Relaxed structures: NbW8

In NbW8, every W atom was replaced by Mo, Ta or Pt. Each began in the structure of NbW8, and the atoms and the lattice relaxed within its symmetry.

NbW8 (I4/mmm), relaxed in OFR2 (VASP):
{"group": "I4/mmm", "cell": {"a": 9.512, "c": 3.172}, "sites": [["Nb", "2a", 0, 0, 0], ["W", "8h", 0.1684, 0.1684, 0.5], ["W", "8i", 0, 0.3341, 0]]}

NbMo8 (I4/mmm), relaxed in OFR2 (VASP):
{"group": "I4/mmm", "cell": {"a": 9.459, "c": 3.151}, "sites": [["Mo", "8h", 0.1688, 0.1688, 0.5], ["Mo", "8i", 0, 0.3346, 0], ["Nb", "2a", 0, 0, 0]]}

NbTa8 (I4/mmm), relaxed in OFR2 (VASP):
{"group": "I4/mmm", "cell": {"a": 9.87, "c": 3.287}, "sites": [["Nb", "2a", 0, 0, 0], ["Ta", "8h", 0.1663, 0.1663, 0.5], ["Ta", "8i", 0, 0.3339, 0]]}

NbPt8 (I4/mmm), relaxed in OFR2 (VASP):
{"group": "I4/mmm", "cell": {"a": 8.366, "c": 3.921}, "sites": [["Nb", "2a", 0, 0, 0], ["Pt", "8h", 0.1626, 0.1626, 0.5], ["Pt", "8i", 0, 0.3299, 0]]}

NbTa8 (I4/mmm), held on the lattice of NbW8, relaxed in r2SCAN (VASP):
{"group": "I4/mmm", "cell": {"a": 9.557, "c": 3.186}, "sites": [["Nb", "2a", 0, 0, 0], ["Ta", "8h", 0.166, 0.166, 0.5], ["Ta", "8i", 0, 0.3339, 0]]}

NbTa8 (I4/mmm), held on the lattice of NbW8, relaxed in PBEsol (GPAW):
{"group": "I4/mmm", "cell": {"a": 9.496, "c": 3.166}, "sites": [["Nb", "2a", 0, 0, 0], ["Ta", "8h", 0.166, 0.166, 0.5], ["Ta", "8i", 0, 0.3338, 0]]}

NbTa8 (I4/mmm), held on the lattice of NbW8, relaxed in OFR2 (VASP):
{"group": "I4/mmm", "cell": {"a": 9.512, "c": 3.172}, "sites": [["Nb", "2a", 0, 0, 0], ["Ta", "8h", 0.1661, 0.1661, 0.5], ["Ta", "8i", 0, 0.3338, 0]]}
